Relaxed structures from a DFT study of vanadium (V, which isn't a vacancy) on Al's site in AlAs (F-43m)

They can include metastable forms and reference structures, such as a clean host or a free molecule. Learned potentials proposed many of the starting structures, and made any amorphous part.

A periodic cell (Al26As27V, charge +2), relaxed in r2SCAN:
54
Lattice="-8.5181 0 8.5181 0 8.5181 8.5181 -8.5181 8.5181 0" pbc="T T T"
Al -5.645 5.653 0.048
Al -2.862 2.868 0.059
Al -5.676 2.852 2.845
Al -2.867 0.059 2.869
Al -0.053 2.868 2.861
Al -8.475 5.65 2.872
Al -2.849 5.68 2.851
Al -5.654 8.481 2.864
As -4.256 4.259 4.26
As -7.101 7.105 4.271
As -9.929 9.936 4.275
Al -5.648 0.059 5.649
Al -0.046 5.655 5.647
Al -2.839 2.85 5.676
Al -8.464 2.866 5.658
Al -11.345 5.688 5.693
Al -5.669 5.678 5.666
Al -8.514 8.516 5.697
Al -2.865 8.479 5.655
Al -5.689 11.348 5.69
As -7.101 4.284 7.1
As -9.934 7.104 7.101
As -4.274 7.106 7.099
As -12.758 9.936 7.105
As -7.1 9.94 7.101
As -9.929 12.768 7.104
Al -5.656 2.869 8.459
Al -8.518 5.697 8.519
Al -2.872 5.652 8.467
Al -11.338 8.516 8.521
Al -5.696 8.517 8.516
Al -8.517 11.341 8.519
V -8.514 16.989 8.523
As -9.935 4.283 9.937
As -12.762 7.108 9.937
As -7.102 7.106 9.934
As -15.676 9.902 9.871
As -9.936 9.94 9.936
As -4.277 9.937 9.934
As -12.783 12.774 9.95
As -7.103 12.769 9.932
As -9.932 15.64 9.923
Al -5.693 5.689 11.344
Al -8.521 8.517 11.34
Al -11.348 11.349 11.347
As -9.936 7.108 12.765
As -7.104 9.936 12.76
As -12.777 9.963 12.778
As -15.604 12.774 12.772
As -9.952 12.771 12.785
As -12.777 15.604 12.777
As -12.77 12.772 15.604
As -15.625 15.643 15.628
As -9.869 9.889 15.692

A periodic cell (Al26As27V, charge -2, atomic moments summing to 2.7 μB), relaxed in r2SCAN:
54
Lattice="-8.5181 0 8.5181 0 8.5181 8.5181 -8.5181 8.5181 0" pbc="T T T"
As -9.936 9.95 4.248
As -4.258 4.267 4.26
As -7.098 7.096 4.251
Al -5.674 5.694 5.69
Al -8.515 8.521 5.666
Al -11.358 11.349 5.684
As -7.094 4.267 7.096
As -9.941 7.109 7.098
As -4.234 7.1 7.105
As -12.801 9.947 7.098
As -7.091 9.941 7.097
As -9.94 12.78 7.093
Al -8.516 5.68 8.519
Al -11.378 8.521 8.519
Al -5.654 8.523 8.518
V -0.022 8.52 8.502
Al -8.518 11.364 8.518
Al -11.333 14.198 8.549
Al -14.225 11.353 8.56
As -9.936 4.268 9.943
As -12.798 7.1 9.935
As -7.091 7.112 9.938
As -9.942 9.941 9.939
As -4.232 9.949 9.94
As -12.783 12.775 9.938
As -7.095 12.78 9.943
As -15.606 9.955 9.96
As -9.933 15.574 9.956
Al -14.224 8.548 11.341
Al -16.998 11.353 11.337
Al -11.329 17 11.343
Al -11.356 5.694 11.351
Al -8.518 8.522 11.371
Al -5.675 11.349 11.354
Al -11.371 11.355 11.374
Al -14.192 14.185 11.36
Al -8.542 14.195 11.351
As -9.933 7.097 12.786
As -12.776 9.919 12.78
As -7.098 9.951 12.791
As -15.613 12.776 12.77
As -9.939 12.776 12.781
As -12.777 15.624 12.779
Al -11.325 8.544 14.216
Al -14.179 11.357 14.182
Al -8.554 11.362 14.214
Al -17.011 14.197 14.206
Al -11.36 14.182 14.196
Al -14.223 16.999 14.216
As -9.968 9.985 15.576
As -12.774 12.777 15.62
As -15.619 15.574 15.606
Al -11.329 11.363 17
Al -14.216 14.199 17.008

A periodic cell (Al26As27V, charge -4), relaxed in r2SCAN:
54
Lattice="-8.5181 0 8.5181 0 8.5181 8.5181 -8.5181 8.5181 0" pbc="T T T"
As -4.256 4.259 4.263
As -7.095 7.093 4.261
As -9.933 9.942 4.263
Al -8.508 2.841 5.676
Al -5.682 5.673 5.704
Al -8.505 8.516 5.676
Al -2.829 8.458 5.674
Al -11.353 11.346 5.69
As -7.075 4.237 7.112
As -9.925 7.091 7.117
As -4.247 7.073 7.116
As -12.79 9.941 7.096
As -7.079 9.947 7.101
As -9.936 12.792 7.087
Al -11.363 2.85 8.514
Al -8.498 5.647 8.537
Al -11.375 8.519 8.525
Al -5.653 8.517 8.524
Al -8.51 11.379 8.522
Al -14.212 11.305 8.603
Al -11.284 14.228 8.579
As -12.8 7.101 9.932
As -7.08 7.098 9.947
As -15.683 9.843 9.885
As -9.938 9.948 9.946
As -12.76 12.782 9.938
As -9.829 15.687 9.873
As -9.933 4.242 9.961
As -4.228 9.934 9.953
As -7.086 12.793 9.954
Al -11.354 5.683 11.344
Al -14.243 8.556 11.33
Al -16.962 11.305 11.345
Al -8.555 14.235 11.332
Al -11.298 16.966 11.345
Al -8.509 8.518 11.367
Al -5.674 11.33 11.362
Al -11.361 11.364 11.388
Al -14.169 14.174 11.373
As -9.922 7.075 12.764
As -12.784 9.914 12.761
As -7.083 9.932 12.796
As -15.602 12.776 12.773
As -9.924 12.802 12.774
As -12.77 15.625 12.79
Al -14.168 11.36 14.183
Al -16.97 14.224 14.23
Al -11.355 14.175 14.204
Al -14.235 16.957 14.255
As -10.072 10.029 15.473
As -12.794 12.803 15.629
As -15.727 15.687 15.71
V -8.669 8.666 16.896
Al -14.252 14.243 16.985

A periodic cell (Al26As27V, charge -4, atomic moments summing to 2.8 μB), relaxed in r2SCAN:
54
Lattice="-8.5181 0 8.5181 0 8.5181 8.5181 -8.5181 8.5181 0" pbc="T T T"
As -7.09 7.099 4.242
As -4.257 4.269 4.261
As -9.932 9.947 4.255
Al -5.687 5.68 5.693
Al -8.501 8.509 5.668
Al -11.353 11.35 5.685
As -7.102 4.263 7.101
As -9.937 7.117 7.099
As -4.239 7.098 7.097
As -12.789 9.945 7.098
As -7.088 9.953 7.095
As -9.94 12.785 7.096
V -8.531 0.036 8.505
Al -8.517 5.682 8.519
Al -11.374 8.51 8.53
Al -5.66 8.513 8.511
Al -8.514 11.364 8.522
Al -14.225 11.335 8.557
Al -11.337 14.195 8.554
As -9.933 4.261 9.937
As -12.796 7.096 9.942
As -7.1 7.121 9.936
As -4.243 9.946 9.941
As -9.945 9.952 9.944
As -12.791 12.784 9.938
As -7.092 12.789 9.945
As -9.935 15.589 9.942
As -15.59 9.957 9.968
Al -11.344 5.679 11.347
Al -14.214 8.555 11.338
Al -16.994 11.336 11.336
Al -8.55 14.198 11.344
Al -11.325 16.996 11.337
Al -5.681 5.677 11.357
Al -8.529 8.51 11.372
Al -11.375 11.354 11.374
Al -5.68 11.35 11.355
As -9.941 7.097 12.796
As -12.777 9.928 12.776
As -7.1 9.948 12.785
As -15.612 12.784 12.766
As -9.94 12.783 12.786
As -12.779 15.626 12.775
Al -11.339 8.552 14.216
Al -8.557 11.34 14.218
Al -14.177 11.353 14.182
Al -17 14.195 14.214
Al -11.356 14.193 14.197
Al -14.227 16.996 14.221
As -9.978 9.974 15.571
As -12.765 12.783 15.616
As -15.615 15.589 15.617
Al -11.33 11.337 16.998
Al -14.214 14.195 17

A periodic cell (Al26As27V, charge -3, atomic moments summing to 2.9 μB), relaxed in r2SCAN:
54
Lattice="-8.5181 0 8.5181 0 8.5181 8.5181 -8.5181 8.5181 0" pbc="T T T"
As -7.096 7.099 4.244
As -4.259 4.271 4.259
As -9.943 9.946 4.253
Al -5.688 5.687 5.691
Al -8.514 8.516 5.666
Al -11.354 11.362 5.685
As -7.099 4.253 7.098
As -9.94 7.104 7.095
As -4.245 7.1 7.1
As -12.788 9.946 7.091
As -7.095 9.947 7.098
As -9.942 12.795 7.095
V -8.52 0.012 8.517
Al -8.519 5.677 8.517
Al -11.373 8.518 8.519
Al -5.662 8.519 8.518
Al -8.516 11.38 8.519
Al -14.22 11.332 8.555
Al -11.345 14.205 8.556
As -9.936 4.253 9.938
As -12.79 7.1 9.938
As -7.099 7.104 9.938
As -9.94 9.947 9.938
As -4.248 9.946 9.946
As -12.789 12.776 9.937
As -7.093 12.797 9.942
As -15.59 9.955 9.967
As -9.951 15.593 9.951
Al -11.346 5.686 11.348
Al -14.212 8.559 11.338
Al -16.999 11.334 11.338
Al -8.555 14.207 11.345
Al -11.337 16.999 11.342
Al -8.521 8.517 11.371
Al -11.373 11.356 11.373
Al -5.682 11.362 11.352
Al -14.193 14.191 11.362
As -9.938 7.099 12.792
As -12.775 9.924 12.779
As -7.093 9.946 12.784
As -15.614 12.776 12.769
As -9.937 12.774 12.785
As -12.778 15.621 12.776
Al -11.337 8.559 14.221
Al -8.556 11.333 14.219
Al -14.176 11.357 14.185
Al -16.997 14.206 14.212
Al -11.362 14.188 14.192
Al -14.217 16.998 14.214
As -9.964 9.96 15.586
As -12.765 12.775 15.62
As -15.602 15.592 15.607
Al -11.332 11.331 16.998
Al -14.207 14.205 17

A periodic cell (Al26As27V, charge -1, atomic moments summing to 2.4 μB), relaxed in r2SCAN:
54
Lattice="-8.5181 0 8.5181 0 8.5181 8.5181 -8.5181 8.5181 0" pbc="T T T"
As -4.257 4.261 4.26
As -7.094 7.095 4.263
As -9.94 9.94 4.261
Al -5.684 5.672 5.688
Al -8.514 8.518 5.676
Al -11.352 11.359 5.685
As -7.099 4.242 7.101
As -9.936 7.1 7.102
As -4.257 7.094 7.098
As -12.778 9.94 7.096
As -7.098 9.945 7.102
As -9.937 12.793 7.096
V -8.542 0.077 8.498
Al -8.518 5.666 8.518
Al -11.363 8.518 8.522
Al -5.672 8.518 8.516
Al -14.196 11.342 8.545
Al -8.516 11.375 8.52
Al -11.347 14.209 8.544
As -9.934 4.242 9.937
As -12.776 7.095 9.942
As -7.098 7.099 9.935
As -9.935 9.945 9.937
As -4.255 9.938 9.942
As -12.777 12.778 9.941
As -7.094 12.791 9.944
As -9.929 15.608 9.947
As -15.564 9.936 9.991
Al -11.349 5.672 11.351
Al -14.185 8.524 11.371
Al -8.519 8.517 11.361
Al -17.009 11.341 11.36
Al -11.361 11.357 11.366
Al -5.68 11.357 11.355
Al -14.194 14.193 11.36
Al -8.536 14.205 11.359
Al -11.344 17.014 11.35
As -9.937 7.094 12.776
As -12.778 9.938 12.776
As -7.094 9.939 12.778
As -15.613 12.778 12.776
As -9.94 12.781 12.778
As -12.776 15.619 12.778
Al -11.373 8.521 14.179
Al -14.188 11.357 14.193
Al -8.54 11.351 14.187
Al -17.009 14.21 14.203
Al -11.358 14.191 14.197
Al -14.206 17.014 14.208
As -10.016 9.974 15.534
As -12.777 12.781 15.615
As -15.611 15.611 15.624
Al -11.365 11.351 17.013
Al -14.2 14.207 17.019

A periodic cell (Al26As27V, charge +1, atomic moments summing to 1 μB), relaxed in r2SCAN:
54
Lattice="-8.5181 0 8.5181 0 8.5181 8.5181 -8.5181 8.5181 0" pbc="T T T"
Al -2.855 2.854 0.035
Al -5.641 5.66 0.028
Al -2.854 0.039 2.85
Al -5.682 2.855 2.845
Al -2.842 5.686 2.846
Al -5.685 8.517 2.835
Al -0.033 2.86 2.854
Al -8.501 5.663 2.862
As -4.258 4.267 4.258
As -7.105 7.113 4.258
As -9.937 9.943 4.266
Al -5.667 0.039 5.664
Al -8.493 2.854 5.656
Al -2.837 2.851 5.673
Al -11.353 5.688 5.686
Al -5.683 5.684 5.665
Al -0.025 5.669 5.651
Al -8.519 8.524 5.686
Al -2.844 8.518 5.674
Al -5.683 11.357 5.686
As -7.108 4.275 7.09
As -9.937 7.108 7.098
As -4.276 7.112 7.086
As -12.764 9.944 7.092
As -7.102 9.946 7.099
As -9.936 12.784 7.098
Al -5.669 2.858 8.473
Al -8.52 5.691 8.517
Al -2.88 5.661 8.482
Al -11.35 8.523 8.516
Al -5.687 8.525 8.516
Al -8.519 11.358 8.517
V -8.518 16.987 8.519
As -9.938 4.276 9.937
As -12.768 7.114 9.942
As -7.103 7.11 9.932
As -9.938 9.946 9.932
As -4.277 9.946 9.943
As -15.662 9.961 9.879
As -12.793 12.775 9.939
As -7.101 12.784 9.933
As -9.956 15.603 9.922
Al -5.689 5.69 11.345
Al -8.521 8.524 11.346
Al -11.36 11.356 11.345
As -9.939 7.115 12.772
As -7.1 9.942 12.763
As -12.783 9.955 12.772
As -15.604 12.778 12.771
As -9.957 12.775 12.779
As -12.779 15.617 12.774
As -12.767 12.773 15.609
As -15.603 15.604 15.628
As -9.896 9.952 15.671

A periodic cell (Al63As64V, charge +2), relaxed in r2SCAN:
128
Lattice="-11.3574 0 11.3574 0 11.3574 11.3574 -11.3574 11.3574 0" pbc="T T T"
Al -2.864 2.869 0.046
Al -5.68 5.681 0.019
Al -8.491 8.497 0.042
Al -5.688 2.853 2.849
Al -8.509 5.675 2.849
Al -2.85 5.692 2.85
Al -5.671 8.512 2.849
Al -2.866 0.048 2.865
Al -0.044 2.869 2.862
Al -11.317 8.497 2.865
Al -8.494 11.32 2.863
As -4.26 4.264 4.26
As -7.098 7.102 4.259
As -9.94 9.946 4.272
As -12.771 12.776 4.274
Al -5.678 0.02 5.678
Al -8.509 2.853 5.67
Al -2.848 2.853 5.686
Al -11.34 5.68 5.677
Al -5.679 5.682 5.678
Al -0.018 5.681 5.679
Al -14.192 8.523 5.689
Al -8.509 8.512 5.686
Al -2.85 8.512 5.67
Al -5.679 11.342 5.678
Al -11.354 11.359 5.705
Al -8.521 14.196 5.686
As -7.098 4.264 7.097
As -9.939 7.106 7.101
As -4.26 7.102 7.097
As -12.778 9.94 7.103
As -7.104 9.941 7.102
As -15.612 12.779 7.101
As -9.934 12.784 7.103
As -12.777 15.615 7.103
Al -8.492 0.048 8.491
Al -11.314 2.869 8.494
Al -5.67 2.853 8.507
Al -14.193 5.689 8.522
Al -8.508 5.692 8.506
Al -2.848 5.675 8.508
Al -17.026 8.523 8.522
Al -11.354 8.525 8.522
Al -5.688 8.512 8.506
Al -0.042 8.497 8.49
Al -2.864 11.319 8.493
Al -14.191 11.362 8.523
Al -8.523 11.357 8.522
Al -11.359 14.194 8.523
Al -5.686 14.196 8.52
Al -8.521 17.029 8.52
As -9.943 4.28 9.941
As -12.78 7.108 9.934
As -7.102 7.106 9.938
As -15.611 9.94 9.936
As -9.939 9.943 9.938
As -4.275 9.946 9.939
As -18.439 12.776 9.943
As -12.776 12.78 9.938
As -7.105 12.784 9.933
As -15.611 15.615 9.936
As -9.935 15.615 9.935
As -12.772 18.445 9.941
Al -8.494 2.87 11.31
Al -5.678 5.68 11.337
Al -2.867 8.497 11.313
Al -11.358 5.711 11.357
Al -14.192 8.525 11.36
Al -8.523 8.526 11.354
Al -17.009 11.359 11.36
Al -11.357 11.36 11.357
Al -5.707 11.36 11.354
Al -14.191 14.194 11.355
Al -8.523 14.194 11.36
Al -11.357 17.013 11.357
V -11.355 22.702 11.359
As -21.348 12.737 12.721
As -12.747 21.337 12.742
As -12.773 4.281 12.772
As -15.613 7.106 12.776
As -9.936 7.108 12.779
As -18.441 9.946 12.775
As -12.776 9.943 12.775
As -7.104 9.94 12.777
As -15.611 12.784 12.78
As -9.939 12.78 12.775
As -4.276 12.777 12.771
As -18.46 15.615 12.782
As -12.78 15.615 12.779
As -7.104 15.615 12.777
As -9.942 18.446 12.773
As -15.614 18.461 12.783
Al -8.522 5.689 14.192
Al -11.36 8.526 14.191
Al -5.689 8.523 14.192
Al -14.192 11.357 14.192
Al -8.523 11.362 14.191
Al -17.028 14.195 14.194
Al -11.355 14.194 14.191
Al -14.194 17.028 14.194
As -12.776 7.106 15.613
As -15.612 9.942 15.611
As -9.937 9.94 15.611
As -18.461 12.787 15.611
As -12.781 12.785 15.61
As -7.102 12.779 15.613
As -21.289 15.616 15.612
As -15.619 15.62 15.618
As -9.938 15.615 15.611
As -18.456 18.458 15.615
As -12.784 18.461 15.613
As -15.614 21.29 15.613
Al -8.522 8.523 17.025
Al -11.36 11.36 17.008
Al -14.195 14.196 17.028
Al -17.037 17.04 17.035
As -12.775 9.947 18.44
As -9.944 12.777 18.439
As -15.612 12.786 18.461
As -18.454 15.62 18.453
As -12.783 15.615 18.46
As -21.288 18.462 18.458
As -15.617 18.457 18.455
As -18.458 21.291 18.458
As -15.612 15.615 21.29
As -18.459 18.461 21.288
As -21.327 21.338 21.327
As -12.72 12.73 21.354

A periodic cell (Al63As64V, atomic moments summing to 1.8 μB), relaxed in r2SCAN:
128
Lattice="-11.3574 0 11.3574 0 11.3574 11.3574 -11.3574 11.3574 0" pbc="T T T"
Al -2.838 2.839 0
Al -5.671 5.671 0.004
Al -5.677 2.839 2.838
Al 0 2.84 2.838
Al -8.519 5.679 2.839
As -4.259 4.262 4.258
As -7.099 7.102 4.258
As -9.939 9.937 4.256
As -12.778 12.777 4.256
Al -5.678 0.005 5.678
Al -8.519 2.84 5.68
Al -2.838 2.84 5.677
Al -11.355 5.671 5.686
Al -5.679 5.681 5.678
Al -0.003 5.673 5.672
Al -14.194 8.514 5.68
Al -8.519 8.521 5.677
Al -11.358 11.356 5.675
Al -5.678 11.357 5.68
Al -8.517 14.194 5.677
As -7.099 4.262 7.098
As -9.936 7.101 7.097
As -4.259 7.102 7.099
As -12.777 9.939 7.097
As -7.099 9.94 7.098
As -15.616 12.781 7.098
As -9.939 12.777 7.096
As -12.778 15.617 7.098
Al -11.359 2.838 8.52
Al -5.68 2.84 8.518
Al -14.195 5.676 8.519
Al -8.52 5.679 8.518
Al -2.839 5.679 8.517
Al -17.034 8.515 8.521
Al -11.357 8.518 8.517
Al -5.679 8.522 8.518
Al -14.197 11.358 8.517
Al -8.518 11.358 8.517
Al -2.841 11.359 8.515
Al -11.357 14.197 8.517
Al -5.677 14.194 8.517
Al -8.518 17.034 8.519
As -9.937 4.259 9.937
As -12.777 7.099 9.938
As -7.099 7.101 9.934
As -15.617 9.94 9.938
As -9.938 9.939 9.937
As -4.257 9.937 9.938
As -18.458 12.777 9.935
As -12.777 12.778 9.937
As -7.098 12.777 9.939
As -15.616 15.617 9.936
As -9.939 15.618 9.938
As -12.778 18.459 9.936
Al -8.518 2.839 11.357
Al -11.357 5.677 11.357
Al -5.685 5.673 11.352
Al -14.197 8.518 11.357
Al -8.518 8.518 11.356
Al -17.039 11.356 11.357
Al -11.357 11.357 11.357
Al -5.677 11.356 11.358
Al -14.197 14.197 11.357
Al -8.518 14.197 11.357
Al -11.357 17.039 11.357
Al -14.205 19.867 11.36
V -11.356 22.701 11.358
As -12.778 4.26 12.778
As -15.617 7.101 12.779
As -9.939 7.099 12.776
As -18.458 9.936 12.777
As -12.778 9.939 12.777
As -7.099 9.939 12.777
As -21.29 12.78 12.782
As -15.617 12.777 12.775
As -9.938 12.778 12.777
As -4.257 12.776 12.778
As -18.456 15.615 12.778
As -12.776 15.618 12.776
As -7.099 15.617 12.778
As -15.625 18.445 12.775
As -9.937 18.459 12.778
As -12.787 21.282 12.786
Al -14.196 5.68 14.196
Al -8.52 5.677 14.195
Al -17.036 8.521 14.197
Al -11.358 8.518 14.197
Al -5.68 8.516 14.194
Al -19.871 11.36 14.2
Al -14.197 11.358 14.197
Al -8.518 11.358 14.197
Al -17.038 14.193 14.197
Al -11.357 14.197 14.197
Al -14.196 17.034 14.197
Al -11.362 19.866 14.206
Al -14.201 22.711 14.201
As -12.779 7.101 15.617
As -15.616 9.94 15.616
As -9.938 9.939 15.617
As -18.453 12.775 15.62
As -12.776 12.777 15.618
As -7.099 12.781 15.616
As -21.294 15.615 15.616
As -15.617 15.615 15.615
As -9.937 15.617 15.616
As -12.775 18.445 15.625
As -18.456 18.454 15.615
As -15.621 21.292 15.622
Al -14.197 8.521 17.036
Al -8.52 8.515 17.034
Al -11.356 11.356 17.039
Al -14.198 14.194 17.038
Al -17.036 17.034 17.036
As -21.297 18.446 18.447
As -12.776 9.936 18.457
As -15.618 12.775 18.454
As -9.936 12.778 18.458
As -18.456 15.615 18.456
As -12.778 15.613 18.457
As -15.616 18.454 18.456
As -18.45 21.293 18.45
Al -22.711 19.867 19.867
Al -19.871 22.711 19.871
As -12.782 12.779 21.292
As -15.615 15.614 21.294
As -18.446 18.444 21.298
As -21.285 21.282 21.286
Al -19.866 19.865 22.711

A periodic cell (Al63As64V, charge -1, atomic moments summing to 2.4 μB), relaxed in r2SCAN:
128
Lattice="-11.3574 0 11.3574 0 11.3574 11.3574 -11.3574 11.3574 0" pbc="T T T"
As -4.258 4.257 4.258
As -7.098 7.098 4.259
As -9.933 9.934 4.261
As -12.779 12.776 4.254
Al -5.678 5.677 5.679
Al -8.523 8.517 5.681
Al -11.355 11.355 5.669
Al -14.191 14.191 5.676
As -7.099 4.257 7.099
As -9.938 7.091 7.101
As -4.258 7.099 7.099
As -12.776 9.939 7.098
As -7.096 9.935 7.098
As -15.618 12.778 7.098
As -9.939 12.777 7.098
As -12.777 15.62 7.097
Al -8.526 5.665 8.527
Al -11.358 8.513 8.517
Al -5.677 8.518 8.525
Al -14.198 11.355 8.517
Al -8.515 11.357 8.515
Al -17.04 14.191 8.524
Al -11.355 14.2 8.517
Al -14.189 17.043 8.525
As -9.939 4.238 9.941
As -12.775 7.094 9.94
As -7.099 7.092 9.938
As -15.618 9.939 9.939
As -9.938 9.937 9.937
As -4.256 9.935 9.937
As -18.462 12.775 9.936
As -12.777 12.779 9.938
As -7.098 12.777 9.939
As -15.618 15.62 9.937
As -9.94 15.623 9.94
As -12.777 18.47 9.937
V -11.396 0.106 11.32
Al -11.358 5.659 11.357
Al -14.199 8.513 11.356
Al -8.517 8.513 11.358
Al -17.047 11.355 11.36
Al -11.357 11.357 11.357
Al -5.669 11.356 11.356
Al -19.877 14.179 11.388
Al -14.198 14.2 11.36
Al -8.517 14.201 11.356
Al -17.033 17.036 11.365
Al -11.357 17.054 11.358
Al -14.179 19.896 11.384
As -12.774 4.238 12.776
As -15.615 7.091 12.777
As -9.94 7.093 12.774
As -18.455 9.934 12.782
As -12.778 9.937 12.777
As -7.098 9.938 12.775
As -21.239 12.77 12.834
As -15.617 12.777 12.775
As -9.937 12.779 12.777
As -4.253 12.774 12.78
As -18.449 15.622 12.777
As -12.775 15.623 12.775
As -7.096 15.619 12.778
As -15.617 18.457 12.774
As -9.935 18.466 12.78
As -12.759 21.294 12.781
Al -14.187 5.665 14.189
Al -17.034 8.517 14.192
Al -11.357 8.513 14.197
Al -19.856 11.363 14.217
Al -14.2 11.357 14.199
Al -8.516 11.355 14.198
Al -22.684 14.179 14.196
Al -17.038 14.195 14.201
Al -11.359 14.201 14.198
Al -5.674 14.19 14.192
Al -19.874 17.031 14.198
Al -14.196 17.043 14.198
Al -8.523 17.04 14.192
Al -17.033 19.873 14.197
Al -11.374 19.889 14.19
Al -14.181 22.685 14.184
As -12.776 7.092 15.615
As -15.617 9.935 15.619
As -9.939 9.938 15.616
As -18.439 12.777 15.633
As -12.776 12.777 15.616
As -7.097 12.777 15.617
As -21.295 15.622 15.623
As -15.615 15.62 15.614
As -9.937 15.619 15.619
As -18.457 18.456 15.615
As -12.774 18.456 15.619
As -15.62 21.297 15.62
Al -14.19 8.518 17.037
Al -17.039 11.361 17.034
Al -11.359 11.356 17.045
Al -19.871 14.195 17.034
Al -14.201 14.196 17.036
Al -8.522 14.191 17.04
Al -22.707 17.037 17.039
Al -17.036 17.035 17.036
Al -11.365 17.04 17.031
Al -19.875 19.873 17.039
Al -14.197 19.872 17.033
Al -17.036 22.709 17.036
As -15.639 12.778 18.433
As -12.78 15.631 18.44
As -12.778 9.935 18.457
As -9.935 12.774 18.461
As -18.458 15.62 18.457
As -21.298 18.457 18.455
As -15.617 18.457 18.456
As -18.452 21.297 18.452
Al -14.225 11.362 19.846
Al -17.036 14.196 19.871
Al -11.38 14.199 19.858
Al -19.874 17.043 19.876
Al -14.199 17.033 19.874
Al -22.689 19.896 19.892
Al -17.04 19.872 19.876
Al -19.889 22.685 19.891
As -12.876 12.833 21.194
As -15.632 15.63 21.293
As -18.454 18.456 21.298
As -21.294 21.295 21.312
Al -14.213 14.198 22.692
Al -17.042 17.04 22.707
Al -19.884 19.89 22.698

A periodic cell (Al63As64V, charge +1, atomic moments summing to 1.1 μB), relaxed in r2SCAN:
128
Lattice="-11.3574 0 11.3574 0 11.3574 11.3574 -11.3574 11.3574 0" pbc="T T T"
Al -2.855 2.854 0.025
Al -5.677 5.676 0.012
Al -8.494 8.498 0.024
Al -2.847 0.022 2.845
Al -5.683 2.842 2.848
Al -8.511 5.674 2.846
Al -2.844 5.686 2.847
Al -5.675 8.517 2.845
Al -8.517 11.343 2.841
Al -0.024 2.855 2.854
Al -11.337 8.5 2.857
As -4.259 4.262 4.26
As -7.098 7.102 4.259
As -9.939 9.943 4.262
As -12.776 12.774 4.266
Al -5.678 0.008 5.679
Al -8.512 2.842 5.675
Al -2.845 2.842 5.681
Al -11.348 5.676 5.678
Al -5.679 5.68 5.678
Al -0.01 5.677 5.679
Al -14.193 8.517 5.684
Al -8.515 8.516 5.68
Al -2.844 8.517 5.676
Al -5.68 11.349 5.678
Al -11.356 11.357 5.69
Al -8.521 14.195 5.681
As -7.098 4.262 7.097
As -9.94 7.103 7.097
As -4.26 7.101 7.096
As -12.777 9.938 7.1
As -7.103 9.941 7.099
As -15.614 12.776 7.099
As -9.938 12.78 7.1
As -12.779 15.614 7.099
Al -8.511 0.022 8.51
Al -5.675 2.842 8.509
Al -11.335 2.852 8.502
Al -14.195 5.681 8.52
Al -8.514 5.686 8.509
Al -2.846 5.674 8.51
Al -17.029 8.516 8.522
Al -11.356 8.52 8.52
Al -5.684 8.516 8.51
Al -0.022 8.501 8.499
Al -2.842 11.343 8.515
Al -14.194 11.358 8.52
Al -8.522 11.357 8.52
Al -11.359 14.195 8.52
Al -5.681 14.196 8.522
Al -8.517 17.029 8.519
As -9.94 4.272 9.935
As -12.779 7.102 9.935
As -7.102 7.104 9.935
As -15.613 9.938 9.937
As -9.939 9.94 9.937
As -4.267 9.945 9.935
As -18.447 12.774 9.938
As -12.777 12.777 9.937
As -7.102 12.781 9.936
As -15.615 15.613 9.934
As -9.937 15.615 9.936
As -12.777 18.447 9.936
Al -8.503 2.857 11.329
Al -5.681 5.677 11.343
Al -2.863 8.499 11.331
Al -11.358 5.692 11.357
Al -14.194 8.52 11.359
Al -8.522 8.52 11.355
Al -17.023 11.357 11.358
Al -11.357 11.358 11.357
Al -5.693 11.358 11.355
Al -14.194 14.195 11.355
Al -8.521 14.195 11.359
Al -11.357 17.024 11.357
V -11.355 22.696 11.359
As -21.33 12.787 12.735
As -12.777 4.271 12.777
As -15.614 7.103 12.778
As -9.938 7.102 12.778
As -18.449 9.944 12.778
As -12.777 9.941 12.776
As -7.102 9.938 12.776
As -15.614 12.78 12.777
As -9.938 12.777 12.776
As -4.269 12.775 12.776
As -18.457 15.618 12.776
As -12.779 15.615 12.777
As -7.1 15.613 12.779
As -9.938 18.446 12.778
As -15.622 18.451 12.778
As -12.764 21.285 12.754
Al -8.52 5.682 14.193
Al -11.359 8.521 14.194
Al -5.686 8.517 14.192
Al -14.194 11.357 14.194
Al -8.521 11.357 14.194
Al -17.034 14.196 14.191
Al -11.356 14.195 14.194
Al -14.198 17.029 14.194
As -12.776 7.103 15.616
As -15.614 9.941 15.614
As -9.938 9.938 15.614
As -18.463 12.782 15.608
As -12.778 12.78 15.613
As -7.101 12.775 15.615
As -21.294 15.618 15.615
As -15.619 15.615 15.617
As -9.936 15.613 15.614
As -18.457 18.455 15.616
As -12.782 18.452 15.617
As -15.613 21.289 15.611
Al -8.522 8.518 17.03
Al -11.359 11.357 17.023
Al -14.195 14.195 17.033
Al -17.037 17.035 17.035
As -9.94 12.774 18.447
As -12.777 9.944 18.451
As -15.61 12.781 18.463
As -18.454 15.615 18.453
As -12.78 15.616 18.456
As -21.291 18.453 18.455
As -15.616 18.455 18.455
As -18.46 21.29 18.46
As -12.74 12.782 21.338
As -15.616 15.617 21.295
As -18.451 18.451 21.293
As -21.308 21.285 21.317
